Relaxed structures: SiO2

The outermost plane of O on both faces of a (0001) film of SiO2 was replaced by S or Se. The film has 15 atoms in its cell. They relaxed, at the in-plane lattice that an earlier step gave it.

A (0001) film of SiO2, about 9 Å thick, relaxed in PBEsol (Quantum ESPRESSO):
15
Lattice="4.9584 0 0 -2.4792 4.2941 0 0 0 21.5755" pbc="T T F"
O 0.775 1.554 6.711
Si -0.486 1.731 7.541
O 3.414 0.593 7.935
O -0.992 3.085 8.291
Si -0.136 4.285 8.978
O 1.31 1.101 9.599
O 0.711 3.636 10.224
Si 1.288 2.23 10.788
O 2.793 2.434 11.352
O 0.299 1.685 11.977
Si 3.779 2.025 12.598
O 3.167 0.684 13.285
O -1.193 3.254 13.641
Si 1.742 0.444 14.034
O 0.958 1.448 14.865

A (0001) film of SiO2, about 9 Å thick, with S for the outermost O, relaxed in PBEsol (Quantum ESPRESSO):
15
Lattice="4.9584 0 0 -2.4792 4.2941 0 0 0 21.163" pbc="T T F"
S 0.646 1.713 5.754
Si -0.685 1.813 7.158
O 3.349 0.612 7.704
O -1.042 3.091 8.113
Si -0.15 4.275 8.784
O 1.315 1.106 9.39
O 0.726 3.633 10.003
Si 1.285 2.225 10.581
O 2.783 2.445 11.16
O 0.3 1.692 11.773
Si 3.777 2.007 12.379
O 3.198 0.643 13.05
O -1.145 3.207 13.459
Si 1.913 0.314 14.005
S 1.161 1.416 15.409

A (0001) film of SiO2, about 9 Å thick, with Se for the outermost O, relaxed in PBEsol (Quantum ESPRESSO):
15
Lattice="4.9584 0 0 -2.4792 4.2941 0 0 0 21.163" pbc="T T F"
Se 0.646 1.743 5.572
Si -0.733 1.831 7.119
O 3.341 0.612 7.698
O -1.051 3.092 8.111
Si -0.153 4.271 8.784
O 1.317 1.103 9.392
O 0.728 3.628 9.997
Si 1.283 2.222 10.581
O 2.778 2.445 11.166
O 0.297 1.692 11.771
Si 3.776 2.003 12.379
O 3.203 0.636 13.052
O -1.141 3.2 13.465
Si 1.952 0.28 14.044
Se 1.186 1.431 15.591
